Relaxed structures: SnGe4Si9

One point defect at a time was put into SnGe4Si9: Ge-on-Si antisite (site 8 of 9); Ge vacancy (next to 1 Ge and 3 Si); H interstitial. The perfect cell has 42 atoms. Its lattice was held, and the atoms relaxed.

A neutral Ge-on-Si antisite (site 8 of 9) in SnGe4Si9 (R3m), 42-atom cell, relaxed in r2SCAN:
42
Lattice="5.9131 -3.4139 0 0 6.8279 0 1.971 1.138 22.6237" pbc="T T T"
Si 1.971 1.138 0.957
Si 5.913 1.138 0.957
Ge 3.942 4.552 0.956
Si 5.941 -1.122 1.711
Si 3.942 2.244 1.711
Si 1.943 5.706 1.711
Ge 5.917 -1.136 4.109
Ge 3.942 2.272 4.11
Ge 1.968 5.692 4.11
Ge 3.942 -0.002 4.956
Ge 1.973 3.415 4.956
Ge 5.911 3.415 4.956
Ge 3.942 -0.002 7.406
Ge 1.972 3.415 7.406
Ge 5.912 3.415 7.406
Si 1.971 1.138 8.191
Si 5.913 1.138 8.191
Si 3.942 4.552 8.195
Si 1.971 1.138 10.543
Si 5.913 1.138 10.543
Si 3.942 4.552 10.546
Si 5.913 -1.138 11.289
Si 3.942 2.276 11.291
Si 1.971 5.69 11.291
Si 5.913 -1.138 13.645
Si 3.942 2.276 13.648
Si 1.971 5.69 13.648
Si 3.943 -0.001 14.392
Si 1.97 3.413 14.392
Si 5.913 3.415 14.392
Si 3.944 -0.001 16.751
Si 1.969 3.413 16.751
Si 5.913 3.416 16.751
Si 1.975 1.136 17.491
Si 5.913 1.142 17.491
Si 3.939 4.55 17.491
Sn 1.981 1.132 20.081
Sn 5.913 1.149 20.081
Sn 3.932 4.546 20.081
Ge 5.913 -1.138 21.15
Ge 3.942 2.276 21.199
Ge 1.971 5.69 21.199

A neutral Ge-on-Si antisite (site 8 of 9) in SnGe4Si9 (R3m), 42-atom cell, relaxed in PBEsol:
42
Lattice="5.8978 -3.4051 0 0 6.8102 0 1.9659 1.135 22.6059" pbc="T T T"
Si 1.966 1.135 0.96
Si 5.898 1.135 0.96
Ge 3.932 4.54 0.956
Si 5.926 -1.119 1.712
Si 3.932 2.237 1.712
Si 1.937 5.692 1.712
Ge 5.901 -1.133 4.108
Ge 3.932 2.266 4.109
Ge 1.962 5.677 4.109
Ge 3.932 -0.002 4.961
Ge 1.968 3.406 4.961
Ge 5.896 3.406 4.961
Ge 3.932 -0.002 7.41
Ge 1.967 3.406 7.41
Ge 5.896 3.406 7.41
Si 1.966 1.135 8.196
Si 5.898 1.135 8.196
Si 3.932 4.54 8.201
Si 1.966 1.135 10.545
Si 5.898 1.135 10.545
Si 3.932 4.54 10.548
Si 5.898 -1.135 11.282
Si 3.932 2.27 11.285
Si 1.966 5.675 11.285
Si 5.898 -1.135 13.635
Si 3.932 2.27 13.639
Si 1.966 5.675 13.639
Si 3.933 -0.001 14.374
Si 1.965 3.404 14.374
Si 5.898 3.407 14.374
Si 3.934 -0.001 16.728
Si 1.964 3.404 16.728
Si 5.898 3.408 16.728
Si 1.97 1.133 17.461
Si 5.898 1.139 17.461
Si 3.928 4.538 17.462
Sn 1.977 1.129 20.044
Sn 5.898 1.147 20.044
Sn 3.921 4.534 20.045
Ge 5.898 -1.135 21.133
Ge 3.932 2.27 21.185
Ge 1.966 5.675 21.185

A neutral Ge vacancy (next to 1 Ge and 3 Si) in SnGe4Si9 (R3m), 42-atom cell, relaxed in r2SCAN:
41
Lattice="5.9131 -3.4139 0 0 6.8279 0 1.971 1.138 22.6237" pbc="T T T"
Si 1.964 1.124 0.985
Si 5.898 1.139 0.985
Si 3.941 4.552 0.985
Si 5.93 -1.128 1.74
Si 3.909 2.286 1.749
Si 1.963 5.656 1.749
Ge 6.204 -0.97 4.17
Ge 3.642 2.435 4.185
Ge 1.959 5.351 4.185
Ge 3.941 -0.008 4.812
Ge 5.906 3.417 4.812
Ge 1.983 3.421 7.232
Ge 3.95 0.003 7.27
Ge 5.919 3.419 7.27
Si 1.979 1.146 8.039
Si 5.923 1.141 8.039
Si 3.949 4.556 8.047
Si 5.929 1.134 10.411
Si 1.976 1.154 10.411
Si 3.936 4.549 10.417
Si 5.916 -1.136 11.171
Si 3.949 2.276 11.171
Si 1.975 5.696 11.171
Si 5.915 -1.137 13.545
Si 3.946 2.275 13.544
Si 1.973 5.694 13.544
Si 3.944 0 14.309
Si 1.975 3.416 14.306
Si 5.914 3.416 14.309
Si 3.943 -0.002 16.683
Si 1.974 3.416 16.681
Si 5.911 3.415 16.683
Si 1.971 1.138 17.435
Si 5.914 1.138 17.435
Si 3.942 4.552 17.451
Sn 1.968 1.137 20.041
Sn 5.91 1.136 20.041
Sn 3.938 4.55 20.072
Ge 5.921 -1.134 21.211
Ge 3.939 2.26 21.211
Ge 1.956 5.695 21.211

A neutral Ge vacancy (next to 1 Ge and 3 Si) in SnGe4Si9 (R3m), 42-atom cell, relaxed in PBEsol:
41
Lattice="5.8978 -3.4051 0 0 6.8102 0 1.9659 1.135 22.6059" pbc="T T T"
Si 1.961 1.118 1.033
Si 5.881 1.14 1.033
Si 3.937 4.543 1.032
Si 5.921 -1.121 1.791
Si 3.896 2.285 1.799
Si 1.961 5.637 1.799
Ge 6.257 -0.928 4.231
Ge 3.562 2.477 4.243
Ge 1.96 5.251 4.243
Ge 3.93 -0.003 4.784
Ge 5.894 3.405 4.784
Ge 1.975 3.41 7.11
Ge 3.938 0.002 7.248
Ge 5.903 3.409 7.248
Si 5.918 1.13 8.005
Si 1.972 1.155 8.005
Si 3.925 4.536 8.01
Si 5.917 1.128 10.377
Si 1.969 1.155 10.377
Si 3.919 4.533 10.382
Si 5.896 -1.136 11.139
Si 3.941 2.267 11.139
Si 1.968 5.684 11.139
Si 5.897 -1.135 13.515
Si 3.937 2.268 13.515
Si 1.967 5.68 13.515
Si 3.933 -0.001 14.284
Si 1.969 3.407 14.276
Si 5.897 3.407 14.284
Si 3.932 -0.004 16.659
Si 1.97 3.407 16.654
Si 5.895 3.407 16.659
Si 1.966 1.136 17.411
Si 5.899 1.135 17.411
Si 3.931 4.54 17.436
Sn 1.964 1.135 20.019
Sn 5.896 1.134 20.019
Sn 3.929 4.538 20.063
Ge 5.911 -1.127 21.232
Ge 3.93 2.249 21.233
Ge 1.947 5.685 21.233

A neutral H interstitial in SnGe4Si9 (R3m), 42-atom cell, relaxed in r2SCAN:
43
Lattice="5.9131 -3.4139 0 0 6.8279 0 1.971 1.138 22.6237" pbc="T T T"
Si 1.952 1.127 0.992
Si 5.887 1.111 0.993
Si 3.906 4.542 0.993
Si 5.889 -1.159 1.732
Si 3.921 2.264 1.728
Si 1.941 5.679 1.732
Ge 5.897 -1.151 4.128
Ge 3.931 2.27 4.126
Ge 1.952 5.682 4.128
Ge 3.929 -0.007 4.965
Ge 1.958 3.406 4.965
Ge 5.9 3.407 4.977
Ge 3.945 0.001 7.41
Ge 1.973 3.416 7.41
Ge 5.916 3.416 7.42
Si 1.979 1.143 8.194
Si 5.917 1.139 8.196
Si 3.945 4.555 8.196
Si 5.929 1.147 10.544
Si 1.992 1.15 10.541
Si 3.958 4.561 10.544
Si 5.934 -1.131 11.282
Si 3.964 2.289 11.296
Si 1.987 5.705 11.282
Si 5.945 -1.13 13.633
Si 1.994 5.714 13.633
Si 3.981 2.299 13.654
Si 3.977 0.01 14.366
Si 1.997 3.439 14.366
Si 5.955 3.438 14.424
Si 4.039 -0.015 16.711
Si 2.006 3.506 16.711
Si 6.053 3.495 16.792
Si 5.957 1.198 17.428
Si 4.016 4.56 17.428
Si 2.326 1.343 17.628
H 3.593 2.074 18.3
Sn 5.835 1.105 20.025
Sn 3.874 4.501 20.025
Sn 1.87 1.08 20.156
Ge 5.805 -1.155 21.24
Ge 3.88 2.24 21.241
Ge 1.902 5.605 21.24

A neutral H interstitial in SnGe4Si9 (R3m), 42-atom cell, relaxed in PBEsol:
43
Lattice="5.8978 -3.4051 0 0 6.8102 0 1.9659 1.135 22.6059" pbc="T T T"
Si 1.939 1.12 0.993
Si 5.865 1.104 0.992
Si 3.888 4.527 0.992
Si 5.866 -1.16 1.73
Si 3.905 2.254 1.724
Si 1.928 5.66 1.73
Ge 5.876 -1.152 4.124
Ge 3.917 2.261 4.121
Ge 1.94 5.664 4.124
Ge 3.913 -0.01 4.966
Ge 1.948 3.394 4.966
Ge 5.88 3.395 4.982
Ge 3.933 0 7.411
Ge 1.967 3.406 7.411
Ge 5.9 3.406 7.424
Si 1.973 1.139 8.198
Si 5.9 1.135 8.199
Si 3.933 4.542 8.199
Si 1.99 1.149 10.542
Si 5.915 1.144 10.544
Si 3.949 4.55 10.544
Si 5.921 -1.128 11.277
Si 3.957 2.285 11.293
Si 1.984 5.691 11.277
Si 5.932 -1.127 13.625
Si 3.977 2.296 13.648
Si 1.99 5.701 13.625
Si 3.969 0.012 14.351
Si 1.995 3.431 14.351
Si 5.944 3.431 14.42
Si 4.039 -0.012 16.693
Si 2.009 3.504 16.693
Si 6.088 3.515 16.784
Si 5.946 1.217 17.396
Si 4.027 4.541 17.396
Si 2.341 1.352 17.612
H 3.646 2.105 18.303
Sn 5.797 1.095 19.979
Sn 3.846 4.473 19.979
Sn 1.843 1.064 20.123
Ge 5.766 -1.158 21.221
Ge 3.853 2.224 21.223
Ge 1.88 5.572 21.221
